Relaxed structures: KAsTe2

In KAsTe2, every K atom was replaced by Na, Rb or Cs. Each began in the structure of KAsTe2, and the atoms and the lattice relaxed within its symmetry.

KAsTe2 (P4/mbm), unstable to distortion according to a learned potential, relaxed in PBEsol (VASP):
{"group": "P4/mbm", "cell": {"a": 8.169, "c": 3.779}, "sites": [["As", "2d", 0, 0.5, 0], ["K", "2a", 0, 0, 0], ["Te", "4h", 0.1733, 0.6733, 0.5]]}

NaAsTe2 (P4/mbm), unstable to distortion according to a learned potential, relaxed in PBEsol (VASP):
{"group": "P4/mbm", "cell": {"a": 7.555, "c": 3.669}, "sites": [["As", "2d", 0, 0.5, 0], ["Na", "2a", 0, 0, 0], ["Te", "4h", 0.1996, 0.6996, 0.5]]}

RbAsTe2 (P4/mbm), unstable to distortion according to a learned potential, relaxed in PBEsol (VASP):
{"group": "P4/mbm", "cell": {"a": 8.439, "c": 3.811}, "sites": [["As", "2d", 0, 0.5, 0], ["Rb", "2a", 0, 0, 0], ["Te", "4h", 0.1661, 0.6661, 0.5]]}

CsAsTe2 (P4/mbm), unstable to distortion according to a learned potential, relaxed in PBEsol (VASP):
{"group": "P4/mbm", "cell": {"a": 8.78, "c": 3.813}, "sites": [["As", "2d", 0, 0.5, 0], ["Cs", "2a", 0, 0, 0], ["Te", "4h", 0.1593, 0.6593, 0.5]]}

RbAsTe2 (P4/mbm), held on the lattice of KAsTe2, relaxed in r2SCAN (VASP):
{"group": "P4/mbm", "cell": {"a": 8.353, "c": 3.844}, "sites": [["As", "2d", 0, 0.5, 0], ["Rb", "2a", 0, 0, 0], ["Te", "4h", 0.1665, 0.6665, 0.5]]}

RbAsTe2 (P4/mbm), held on the lattice of KAsTe2, relaxed in PBEsol (VASP):
{"group": "P4/mbm", "cell": {"a": 8.17, "c": 3.779}, "sites": [["As", "2d", 0, 0.5, 0], ["Rb", "2a", 0, 0, 0], ["Te", "4h", 0.1718, 0.6718, 0.5]]}
